Sc4SbS4 (C2/m)

This crystal was modelled from Sc4SbTe4 (C2/m) by replacing Te by S.

Structure relaxed by r2SCAN in a DFT program. Relaxed separately: the hybrid HSE06, PBEsol and the machine-learned potential PET-OMat-S.

Computing times, on virtual CPUs of a shared AMD EPYC server
Method | k-points | One run
r2SCAN | 9×9×9 | 88 s on 2 CPUs
PBEsol | 9×9×9 | 1.7 min on 1 CPU
HSE06 | 9×9×9 | 52 s on 16 CPUs
PET-OMat-S | n/a | under 1 s on 1 CPU
One run is the wall time to compute the 9-atom cell from scratch, at fixed geometry with those k-points, plus any analysis of its bands, orbitals and charges, which differs between methods.

The formation energy's elemental references include the S8 molecule. HSE06 tends to make a metal's bands too wide and its moments too large, so a GGA is often nearer to measurement. The density of states is a broadened average over interpolated bands, and can be 20% or more from the value at the Fermi level itself.

The crystal is monoclinic, C2/m (No. 12), with a = 12.794 Å, b = 3.772 Å, c = 9.402 Å, β = 120.4°. Its sites are Sc 4i (0.2129, 0, 0.318), 4i (0.3980, 0, 0.121); Sb 2a (0, 0, 0); S 4i (0.7943, 0, 0.196), 4i (0.3911, 0, 0.607).

Property | Method and value
Formation energy (eV/atom) | r2SCAN gives −1.943, HSE06 gives −1.881, PBEsol gives −1.749, PET-OMat-S gives −1.666
Volume per atom (Å³) | r2SCAN gives 21.73, HSE06 gives 21.59, PBEsol gives 20.90, PET-OMat-S gives 21.86
Bulk modulus (GPa) | PET-OMat-S gives 65
Density of states within 0.4 eV of E_F (states/eV per atom) | r2SCAN gives 0.33, HSE06 gives 0.26, PBEsol gives 0.32

It has no band gap in r2SCAN, and the states at the Fermi level are mainly Sc d. It has none in HSE06 either.

At 0 K, PET-OMat-S finds no imaginary vibration in a supercell of 36 atoms.